Crystal record: CaSn2 (Cmcm)

CaSn2 was built from CaSb2 (P21/m) by replacing Sb by Sn.

How was it computed?
PBEsol: plane-wave DFT (our DFT code), gave the structure
HSE06: hybrid DFT (our DFT code), relaxed for itself
MACE-MPA-0: machine-learned potential, relaxed for itself
r2SCAN: meta-GGA DFT (our DFT code), relaxed for itself

Computing times, on virtual CPUs of a shared AMD EPYC server
Method | k-points | One run
PBEsol (our DFT code) | 8×8×4 | 52 s on 1 CPU
r2SCAN (our DFT code) | 8×8×4 | 44 s on 1 CPU
MS0 (VASP) | 8×8×4 | not given
HISS (our DFT code) | 8×8×4 | 78 s on 6 CPUs
HSE06 (our DFT code) | 8×8×4 | 60 s on 6 CPUs
MACE-MPA-0 | n/a | under 1 s on 1 CPU
One run is the wall time to compute the 6-atom cell from scratch, at fixed geometry with those k-points, plus any analysis of its bands, orbitals and charges, which differs between methods.

PBEsol: This metal's shear constants change too much with the k-mesh or smearing to give. HSE06 tends to make a metal's bands too wide and its moments too large, so a GGA is often nearer to measurement. The density of states is a broadened average over interpolated bands, and can be 20% or more from the value at the Fermi level itself.

Where are the atoms?
The crystal is orthorhombic (Cmcm). Its primitive cell in extended XYZ format, in Å:
6
Lattice="4.6776 0 -0.086 0 4.3291 0 -2.1942 0 7.9004" pbc="T T T"
Ca 0.027 3.247 1.461
Ca 2.456 1.082 6.353
Sn 0.125 3.247 6.798
Sn 2.358 1.082 1.016
Sn 2.408 3.247 3.745
Sn 0.075 1.082 4.069

What does the calculation predict?
Property | PBEsol | HSE06 | MACE-MPA-0 | r2SCAN
Formation energy (eV/atom) | −0.495 | −0.381 | −0.428 | −0.428
Volume per atom (Å³) | 26.53 | 27.60 | 27.76 | 27.64
Bulk modulus (GPa) | 45 | n/a | 32 | n/a
Density of states at E_F (states/eV per atom) | 0.61 | 0.51 | n/a | 0.56
Highest phonon at Γ (cm⁻¹) | 203 | 205 | 185 | 202

It has no band gap in PBEsol, and the states at the Fermi level are mainly Sn p. It has none in HISS or HSE06 either. With 11×11×6 k-points in place of 8×8×4, PBEsol gives a density of states at E_F of 0.55 states/eV per atom.

What is known of its stability?
At 0 K, PBEsol finds no imaginary vibration at the zone centre.